Relaxed structures: ScHfIr2

The outermost plane of Ir on both faces of a (100) film of ScHfIr2 was replaced by Cu, Rh or Pt. The film has 16 atoms in its cell. They relaxed, at the in-plane lattice that an earlier step gave it.

A (100) film of ScHfIr2, about 9 Å thick ({110} on the underlying cubic axes), relaxed in PBEsol:
16
Lattice="6.914 0 0 0 4.3887 0 0 0 19.5729" pbc="T T F"
Sc 3.457 2.194 6.26
Hf 0 2.194 6.429
Ir 1.666 0 6.646
Ir 5.248 0 6.646
Hf 3.457 0 8.613
Sc 0 0 8.693
Ir 1.735 2.194 8.668
Ir 5.179 2.194 8.668
Ir 1.722 0 10.905
Ir 5.192 0 10.905
Sc 3.457 2.194 10.879
Hf 0 2.194 10.96
Ir 1.791 2.194 12.927
Ir 5.123 2.194 12.927
Hf 3.457 0 13.144
Sc 0 0 13.313

A (100) film of ScHfIr2, about 9 Å thick ({110} on the underlying cubic axes), with Cu for the outermost Ir, relaxed in PBEsol:
16
Lattice="6.914 0 0 0 4.3887 0 0 0 20.0542" pbc="T T F"
Sc 3.457 2.194 6.65
Hf 0 2.194 6.801
Cu 1.653 0 6.936
Cu 5.261 0 6.936
Ir 1.716 2.194 8.846
Ir 5.198 2.194 8.846
Hf 3.457 0 8.912
Sc 0 0 8.983
Hf 0 2.194 11.142
Sc 3.457 2.194 11.071
Ir 1.741 0 11.208
Ir 5.173 0 11.208
Cu 1.804 2.194 13.118
Cu 5.11 2.194 13.118
Hf 3.457 0 13.253
Sc 0 0 13.404

A (100) film of ScHfIr2, about 9 Å thick ({110} on the underlying cubic axes), with Rh for the outermost Ir, relaxed in PBEsol:
16
Lattice="6.914 0 0 0 4.3887 0 0 0 20.0542" pbc="T T F"
Sc 3.457 2.194 6.547
Hf 0 2.194 6.714
Rh 1.655 0 6.899
Rh 5.259 0 6.899
Sc 0 0 8.942
Hf 3.457 0 8.864
Ir 1.739 2.194 8.899
Ir 5.175 2.194 8.899
Sc 3.457 2.194 11.112
Ir 1.718 0 11.155
Ir 5.196 0 11.155
Hf 0 2.194 11.19
Rh 1.802 2.194 13.155
Rh 5.112 2.194 13.155
Hf 3.457 0 13.34
Sc 0 0 13.507

A (100) film of ScHfIr2, about 9 Å thick ({110} on the underlying cubic axes), with Pt for the outermost Ir, relaxed in PBEsol:
16
Lattice="6.914 0 0 0 4.3887 0 0 0 20.0542" pbc="T T F"
Sc 3.457 2.194 6.485
Hf 0 2.194 6.651
Pt 1.674 0 6.86
Pt 5.239 0 6.86
Hf 3.457 0 8.887
Ir 1.715 2.194 8.897
Ir 5.199 2.194 8.897
Sc 0 0 8.953
Sc 3.457 2.194 11.101
Ir 1.742 0 11.157
Ir 5.172 0 11.157
Hf 0 2.194 11.167
Pt 1.782 2.194 13.195
Pt 5.131 2.194 13.195
Hf 3.457 0 13.403
Sc 0 0 13.569
